Relaxed structures: Si2VMo2N5

A uniaxial stress strained Si2VMo2N5 along [0001]. Positive strain is tensile. The atoms and the rest of the lattice relaxed, so that the only stress is the imposed one.

Si2VMo2N5 (R3m), unstable to distortion according to a learned potential, relaxed in PBEsol:
{"group": "R3m", "cell": {"a": 2.755, "c": 39.853}, "sites": [["Mo", "3a", 0, 0, 0.8015], ["Mo", "3a", 0, 0, 0.9994], ["N", "3a", 0, 0, 0.0904], ["N", "3a", 0, 0, 0.2925], ["N", "3a", 0, 0, 0.5027], ["N", "3a", 0, 0, 0.7055], ["N", "3a", 0, 0, 0.9075], ["Si", "3a", 0, 0, 0.3997], ["Si", "3a", 0, 0, 0.599], ["V", "3a", 0, 0, 0.2019]]}

Si2VMo2N5 (R3m), -1.5% uniaxial strain along [0001], relaxed in PBEsol:
{"group": "R3m", "cell": {"a": 2.763, "c": 39.255}, "sites": [["Mo", "3a", 0, 0, 0.8015], ["Mo", "3a", 0, 0, 0.9993], ["N", "3a", 0, 0, 0.0908], ["N", "3a", 0, 0, 0.2924], ["N", "3a", 0, 0, 0.5028], ["N", "3a", 0, 0, 0.7056], ["N", "3a", 0, 0, 0.9072], ["Si", "3a", 0, 0, 0.3997], ["Si", "3a", 0, 0, 0.5989], ["V", "3a", 0, 0, 0.2018]]}

Si2VMo2N5 (R3m), -0.75% uniaxial strain along [0001], relaxed in PBEsol:
{"group": "R3m", "cell": {"a": 2.759, "c": 39.553}, "sites": [["Mo", "3a", 0, 0, 0.0006], ["Mo", "3a", 0, 0, 0.1985], ["N", "3a", 0, 0, 0.0927], ["N", "3a", 0, 0, 0.2944], ["N", "3a", 0, 0, 0.4973], ["N", "3a", 0, 0, 0.7076], ["N", "3a", 0, 0, 0.9094], ["Si", "3a", 0, 0, 0.401], ["Si", "3a", 0, 0, 0.6003], ["V", "3a", 0, 0, 0.7981]]}

Si2VMo2N5 (R3m), +0.75% uniaxial strain along [0001], relaxed in PBEsol:
{"group": "R3m", "cell": {"a": 2.752, "c": 40.151}, "sites": [["Mo", "3a", 0, 0, 0.0006], ["Mo", "3a", 0, 0, 0.1985], ["N", "3a", 0, 0, 0.0923], ["N", "3a", 0, 0, 0.2946], ["N", "3a", 0, 0, 0.4974], ["N", "3a", 0, 0, 0.7075], ["N", "3a", 0, 0, 0.9097], ["Si", "3a", 0, 0, 0.4009], ["Si", "3a", 0, 0, 0.6004], ["V", "3a", 0, 0, 0.7981]]}

Si2VMo2N5 (R3m), +1.5% uniaxial strain along [0001], relaxed in PBEsol:
{"group": "R3m", "cell": {"a": 2.749, "c": 40.45}, "sites": [["Mo", "3a", 0, 0, 0.0006], ["Mo", "3a", 0, 0, 0.1985], ["N", "3a", 0, 0, 0.0922], ["N", "3a", 0, 0, 0.2947], ["N", "3a", 0, 0, 0.4974], ["N", "3a", 0, 0, 0.7074], ["N", "3a", 0, 0, 0.91], ["Si", "3a", 0, 0, 0.4008], ["Si", "3a", 0, 0, 0.6004], ["V", "3a", 0, 0, 0.798]]}

Si2VMo2N5 (R3m), +1.5% uniaxial strain along [0001], other dimensions held, relaxed in PBEsol:
{"group": "R3m", "cell": {"a": 2.755, "c": 40.45}, "sites": [["Mo", "3a", 0, 0, 0.0006], ["Mo", "3a", 0, 0, 0.1984], ["N", "3a", 0, 0, 0.0922], ["N", "3a", 0, 0, 0.2947], ["N", "3a", 0, 0, 0.4974], ["N", "3a", 0, 0, 0.7074], ["N", "3a", 0, 0, 0.91], ["Si", "3a", 0, 0, 0.4008], ["Si", "3a", 0, 0, 0.6004], ["V", "3a", 0, 0, 0.7981]]}
